Crystal record: ErSc (P-6m2)

ErSc was derived from ErHf (P-6m2; itself made from Er by substitution) by replacing Hf by Sc.

We optimised the atoms and lattice with plane-wave PBEsol, keeping the symmetry. For comparison we relaxed it with the machine-learned potential PET-OMat-S.

Computing times, on virtual CPUs of a shared Intel Xeon (Granite Rapids) server
Method | k-points | One run
PBEsol | 14×14×8 | 2.1 min on 2 CPUs
PET-OMat-S | n/a | under 1 s on 1 CPU
One run is the wall time to compute the 2-atom cell from scratch, at fixed geometry with those k-points, plus any analysis of its bands, orbitals and charges, which differs between methods.

The density of states is a broadened average over interpolated bands, and can be 20% or more from the value at the Fermi level itself. PBEsol: Without U the 4f levels lie too near the Fermi level. The Fermi velocity is from interpolated bands, which at times puts it 10 to 20% too low. Bulk ErSc was computed with parallel spins. At its relaxed geometry under PBEsol, the lower of two antiparallel starts ends within 15 meV per magnetic atom, so the true order is left open.

{"space_group": "P-6m2 (No. 187)", "abc_angstrom": [3.364, 3.364, 5.381], "angles": [90, 90, 120], "sites": [["Er", "1b", 0, 0, 0.5], ["Sc", "1e", 0.6667, 0.3333, 0]]}

Property | PBEsol | PET-OMat-S
Formation energy (eV/atom) | 0.051 | 0.028
Spin moment per atom (μB) | 0.95 | n/a
Volume per atom (Å³) | 26.36 | 27.72
Bulk modulus (GPa) | n/a | 43
Density of states at E_F (states/eV per atom) | 4.92 | n/a
Mean Fermi velocity (10⁵ m/s) | 0.7 | n/a

It has no band gap in PBEsol, and the states at the Fermi level are mainly Er f.

At 0 K, PET-OMat-S finds no imaginary vibration in a supercell of 64 atoms. In PBEsol it is unstable against its elements.